Relaxed structures: MoFeCuIn

In MoFeCuIn, every In atom was replaced by Mg or Zn. Each began in the structure of MoFeCuIn, and the atoms and the lattice relaxed within its symmetry.

MoFeCuMg (P4mm), held on the lattice of MoFeCuIn, spin-polarized, relaxed in PBEsol (GPAW):
{"group": "P4mm", "cell": {"a": 3.087, "c": 6.113}, "sites": [["Cu", "1b", 0.5, 0.5, 0.7264], ["Fe", "1a", 0, 0, 0.5526], ["Mg", "1b", 0.5, 0.5, 0.2705], ["Mo", "1a", 0, 0, 0.9505]]}
